Relaxed structures: CuBS2

A uniaxial stress strained CuBS2 along [001]. Positive strain is tensile. The atoms and the rest of the lattice relaxed, so that the only stress is the imposed one.

CuBS2 (I-42d), relaxed in PBEsol (VASP):
{"group": "I-42d", "cell": {"a": 4.946, "c": 9.012}, "sites": [["B", "4b", 0, 0, 0.5], ["Cu", "4a", 0, 0, 0], ["S", "8d", 0.198, 0.75, 0.625]]}

CuBS2 (I-42d), relaxed in PBEsol+D3 (SIESTA):
{"group": "I-42d", "cell": {"a": 4.945, "c": 8.964}, "sites": [["B", "4b", 0, 0, 0.5], ["Cu", "4a", 0, 0, 0], ["S", "8d", 0.1984, 0.75, 0.625]]}

CuBS2 (I-42d), +1.5% uniaxial strain along [001], relaxed in PBEsol (VASP):
{"group": "I-42d", "cell": {"a": 4.922, "c": 9.147}, "sites": [["B", "4b", 0, 0, 0.5], ["Cu", "4a", 0, 0, 0], ["S", "8d", 0.1986, 0.75, 0.625]]}

CuBS2 (I-42d), +1.5% uniaxial strain along [001], relaxed in PBEsol+D3 (SIESTA):
{"group": "I-42d", "cell": {"a": 4.92, "c": 9.098}, "sites": [["B", "4b", 0, 0, 0.5], ["Cu", "4a", 0, 0, 0], ["S", "8d", 0.199, 0.75, 0.625]]}

CuBS2 (I-42d), +3% uniaxial strain along [001], relaxed in PBEsol (VASP):
{"group": "I-42d", "cell": {"a": 4.899, "c": 9.282}, "sites": [["B", "4b", 0, 0, 0.5], ["Cu", "4a", 0, 0, 0], ["S", "8d", 0.1992, 0.75, 0.625]]}

CuBS2 (I-42d), +3% uniaxial strain along [001], relaxed in PBEsol+D3 (SIESTA):
{"group": "I-42d", "cell": {"a": 4.896, "c": 9.233}, "sites": [["B", "4b", 0, 0, 0.5], ["Cu", "4a", 0, 0, 0], ["S", "8d", 0.1995, 0.75, 0.625]]}

CuBS2 (I-42d), +4.5% uniaxial strain along [001], relaxed in PBEsol (VASP):
{"group": "I-42d", "cell": {"a": 4.877, "c": 9.417}, "sites": [["B", "4b", 0, 0, 0.5], ["Cu", "4a", 0, 0, 0], ["S", "8d", 0.1997, 0.75, 0.625]]}

CuBS2 (I-42d), +4.5% uniaxial strain along [001], relaxed in PBEsol+D3 (SIESTA):
{"group": "I-42d", "cell": {"a": 4.873, "c": 9.367}, "sites": [["B", "4b", 0, 0, 0.5], ["Cu", "4a", 0, 0, 0], ["S", "8d", 0.2, 0.75, 0.625]]}

CuBS2 (I-42d), +4.5% uniaxial strain along [001], other dimensions held, relaxed in PBEsol (VASP):
{"group": "I-42d", "cell": {"a": 4.946, "c": 9.417}, "sites": [["B", "4b", 0, 0, 0.5], ["Cu", "4a", 0, 0, 0], ["S", "8d", 0.1988, 0.75, 0.625]]}

CuBS2 (I-42d), +4.5% uniaxial strain along [001], other dimensions held, relaxed in PBEsol+D3 (SIESTA):
{"group": "I-42d", "cell": {"a": 4.945, "c": 9.367}, "sites": [["B", "4b", 0, 0, 0.5], ["Cu", "4a", 0, 0, 0], ["S", "8d", 0.1991, 0.75, 0.625]]}
